Relaxed structures: Ti2Mo3

The outermost plane of Ti on both faces of a (100) film of Ti2Mo3 was replaced by Nb or Ta. The film has 10 atoms in its cell. They relaxed, at the in-plane lattice that an earlier step gave it.

A (100) film of Ti2Mo3, about 13 Å thick ({211} on the underlying cubic axes), relaxed in PBEsol (GPAW):
10
Lattice="4.4167 0 0 0 2.7621 0 0 0 24.3458" pbc="T T F"
Ti 2.208 1.238 6.64
Mo 0 2.315 7.782
Mo 2.208 0.482 9.005
Mo 0 1.431 10.262
Ti 2.208 2.349 11.526
Ti 0 0.696 12.819
Mo 2.208 1.614 14.084
Mo 0 2.563 15.34
Mo 2.208 0.73 16.564
Ti 0 1.808 17.706

A (100) film of Ti2Mo3, about 13 Å thick ({211} on the underlying cubic axes), relaxed in PBE (SIESTA):
10
Lattice="4.4167 0 0 0 2.7621 0 0 0 24.3458" pbc="T T F"
Ti 2.208 1.265 6.484
Mo 0 2.358 7.656
Mo 2.208 0.508 8.923
Mo 0 1.44 10.213
Ti 2.208 2.345 11.512
Ti 0 0.7 12.833
Mo 2.208 1.605 14.133
Mo 0 2.538 15.423
Mo 2.208 0.687 16.69
Ti 0 1.78 17.862

A (100) film of Ti2Mo3, about 13 Å thick ({211} on the underlying cubic axes), with Nb for the outermost Ti, relaxed in PBEsol (GPAW):
10
Lattice="4.4167 0 0 0 2.7621 0 0 0 24.0534" pbc="T T F"
Nb 2.208 1.344 6.431
Mo 0 2.345 7.595
Mo 2.208 0.547 8.852
Mo 0 1.453 10.099
Ti 2.208 2.351 11.403
Ti 0 0.694 12.65
Mo 2.208 1.592 13.954
Mo 0 2.498 15.201
Mo 2.208 0.701 16.458
Nb 0 1.701 17.622

A (100) film of Ti2Mo3, about 13 Å thick ({211} on the underlying cubic axes), with Nb for the outermost Ti, relaxed in PBE (SIESTA):
10
Lattice="4.4167 0 0 0 2.7621 0 0 0 24.0534" pbc="T T F"
Nb 2.208 1.366 6.28
Mo 0 2.367 7.483
Mo 2.208 0.559 8.77
Mo 0 1.452 10.05
Ti 2.208 2.345 11.389
Ti 0 0.7 12.664
Mo 2.208 1.593 14.004
Mo 0 2.486 15.283
Mo 2.208 0.678 16.571
Nb 0 1.679 17.774

A (100) film of Ti2Mo3, about 13 Å thick ({211} on the underlying cubic axes), with Ta for the outermost Ti, relaxed in PBEsol (GPAW):
10
Lattice="4.4167 0 0 0 2.7621 0 0 0 24.0534" pbc="T T F"
Ta 2.208 1.327 6.42
Mo 0 2.36 7.581
Mo 2.208 0.545 8.855
Mo 0 1.455 10.101
Ti 2.208 2.35 11.402
Ti 0 0.695 12.652
Mo 2.208 1.59 13.952
Mo 0 2.5 15.198
Mo 2.208 0.685 16.472
Ta 0 1.718 17.633

A (100) film of Ti2Mo3, about 13 Å thick ({211} on the underlying cubic axes), with Ta for the outermost Ti, relaxed in PBE (SIESTA):
10
Lattice="4.4167 0 0 0 2.7621 0 0 0 24.0534" pbc="T T F"
Ta 2.208 1.34 6.281
Mo 0 2.374 7.47
Mo 2.208 0.555 8.773
Mo 0 1.452 10.053
Ti 2.208 2.344 11.387
Ti 0 0.701 12.667
Mo 2.208 1.593 14.001
Mo 0 2.49 15.281
Mo 2.208 0.671 16.584
Ta 0 1.705 17.772
